Hexagonal KNa3GdPb6 from first principles

The starting structure is that of Na4CaSn6 (P63/mmc), with Ca replaced by Gd, Sn replaced by Pb, and the Na on one of its sites replaced by K.

VASP relaxed the atoms and the lattice in PBE+U, with PBE PAW potentials (Na_pv, K_sv, Gd, Pb_d), a 520 eV cutoff, Gaussian smearing of 0.1 eV, U = 6 eV on Gd f and 3×3×4 k-points along the computed cell's own vectors. The spins are collinear and spin–orbit coupling is left out, so no moment has an orbital part. An atom's moment is the part within a sphere round it, so the atoms' moments needn't add up to the cell's. In a test, a search of spin orders like the one below ended with antiparallel spins for three in four known antiferromagnets, and with parallel ones for seven in eight ferromagnets.

Computing times, on virtual CPUs of a shared Intel Xeon server
Method | k-points | Work | Runs | Total CPU time
PBE+U (VASP) | 3×3×4 | 1 cell of 22 atoms, relaxed | 4 | 9.3 h
A total includes any relaxation, mostly from another method's geometry, and further runs for band edges, spin states, other properties or references, whose cells and meshes can differ.

A machine-learned potential finds that the relaxed structure, once disturbed, distorts and gains about 6 meV per atom or more. The PBE+U formation energy is against the pure elements, each relaxed by the same method, and has no fitted corrections. In a test on known compounds, such values lay typically 0.05 eV per atom from measured enthalpies, and over 0.18 in one case of ten. It doesn't show whether the crystal is stable against other compounds.

Property | Method and value
Net spin moment of the 22-atom cell | PBE+U gives 15.05 μB
Formation energy | PBE+U gives −0.206 eV/atom
Volume | PBE+U gives 33.01 Å³ per atom

In PBE+U the state given has parallel spins, and no gap or one of under 0.1 eV. Its spins started with sizes of 7 μB on Gd. The crystal was first relaxed from a start with parallel spins, and one other pattern of signs was then tried at that geometry. The first state is the one given. The other had antiparallel spins that cancel, and lay 78 meV per atom of Gd above it. An order that wasn't tried may lie lower. The relaxation kept the symmetry of the atoms and their starting spins. Any distortions of under 0.02 Å were then averaged out.

The crystal is hexagonal (P63/mmc). Its 22-atom cell in extended XYZ format, in Å:
22
Lattice="10.8121 0 0 -5.406 9.3635 0 0 0 7.1741" pbc="T T T"
Na 0 8.62 1.794
Na -2.059 5.054 1.794
Na 5.406 0.744 5.381
Na 3.347 4.31 5.381
Na 2.059 5.054 1.794
Na 7.465 4.31 5.381
K 0 6.242 5.381
K 5.406 3.121 1.794
Gd 0 0 1.794
Gd 0 0 5.381
Pb 0 3.107 7.022
Pb 0 3.107 3.739
Pb 2.716 7.81 7.022
Pb 8.122 1.553 3.435
Pb 5.406 6.257 0.152
Pb 2.69 1.553 0.152
Pb 2.69 1.553 3.435
Pb 2.716 7.81 3.739
Pb 5.406 6.257 3.435
Pb -2.716 7.81 3.739
Pb 8.122 1.553 0.152
Pb -2.716 7.81 7.022

Spin moments in μB, in the same order of atoms:
PBE+U: 0.00 0.00 0.00 0.00 0.00 0.00 0.00 0.00 7.06 7.06 −0.01 −0.01 −0.01 −0.01 −0.01 −0.01 −0.01 −0.01 −0.01 −0.01 −0.01 −0.01